Cr6RuRhN2 (P4/mmm)

Cr6RuRhN2 was modelled from Cr6RuIrN2 (P4/mmm; itself made from Cr3IrN by substitution) by replacing Ir by Rh.

How was it computed?
The geometry is from PBE (VASP, 520 eV cutoff) under symmetry constraints. Values from the machine-learned potential SevenNet-l3i5 follow a separate relaxation.

Computing times, on virtual CPUs of a shared server
Method | k-points | One run
PBE (VASP) | 8×8×4 | 85 s on 6 CPUs
r2SCAN+rVV10 (VASP) | 8×8×4 | 8 min on 4 CPUs
SevenNet-l3i5 | n/a | 1 s on 1 CPU
One run is the wall time to compute the 10-atom cell from scratch, at fixed geometry with those k-points, plus any analysis of its bands, orbitals and charges, which differs between methods.

The density of states is a broadened average over interpolated bands, and can be 20% or more from the value at the Fermi level itself. The properties listed below are for a state with no moment on Cr.

Where are the atoms?
The crystal is tetragonal (P4/mmm). Its primitive cell in POSCAR format:
Cr6RuRhN2
1.0
-3.8081 0 0
0 -3.8081 0
0 0 7.6148
N Cr Ru Rh
2 6 1 1
Direct
0.5 0.5 0.2492
0.5 0.5 0.7508
0.5 0 0.2537
0.5 0.5 0
0 0.5 0.2537
0.5 0 0.7463
0.5 0.5 0.5
0 0.5 0.7463
0 0 0.5
0 0 0

What does the calculation predict?
Property | PBE | SevenNet-l3i5
Formation energy (eV/atom) | −0.210 | −0.306
Volume per atom (Å³) | 11.04 | 11.12
Density of states at E_F (states/eV per atom) | 1.32 | n/a

It has no band gap in PBE, and the states at the Fermi level are mainly Cr d.

What is known of its stability?
At 0 K, SevenNet-l3i5 finds it unstable, with imaginary vibration at the zone centre (down to 215i cm⁻¹).